Orthorhombic Y2Re2AlSb from first principles

This crystal was built from Y2Mn2AlSb (Pmn21; itself made from MnCoGe by substitution) by replacing Mn by Re.

The geometry is from PBEsol (420 eV cutoff) under symmetry constraints. Values from the machine-learned potential SevenNet-l3i5 and r2SCAN follow a separate relaxation.

Computing times, on virtual CPUs of a shared Intel Xeon (Granite Rapids) server
Method | k-points | One run
PBEsol | 6×10×10 | 2 min on 1 CPU
r2SCAN | 6×10×10 | 3 min on 1 CPU
SevenNet-l3i5 | n/a | under 1 s on 1 CPU
One run is the wall time to compute the 6-atom cell from scratch, at fixed geometry with those k-points, plus any analysis of its bands, orbitals and charges, which differs between methods.

The density of states is a broadened average over interpolated bands, and can be 20% or more from the value at the Fermi level itself.

The crystal is orthorhombic (Amm2). Its primitive cell in extended XYZ format, in Å:
6
Lattice="0 -5.6348 0 2.0917 0 5.2079 -2.0917 0 5.2079" pbc="T T T"
Al 0 -2.817 3.512
Re 0 -4.045 7.843
Re 0 -1.59 7.843
Y 0 0 4.671
Y 0 -2.817 0.49
Sb 0 0 1.678

At 0 K, SevenNet-l3i5 finds a vibration that is very soft or unstable.

Method | Formation energy (eV/atom) | Volume per atom (Å³) | Bulk modulus (GPa) | Density of states at E_F (states/eV per atom)
PBEsol | −0.264 | 20.46 | n/a | 0.70
SevenNet-l3i5 | −0.322 | 21.29 | 127 | n/a
r2SCAN | −0.328 | 21.02 | n/a | 0.64

It has no band gap in PBEsol, and the states at the Fermi level are mainly Re d and Y d.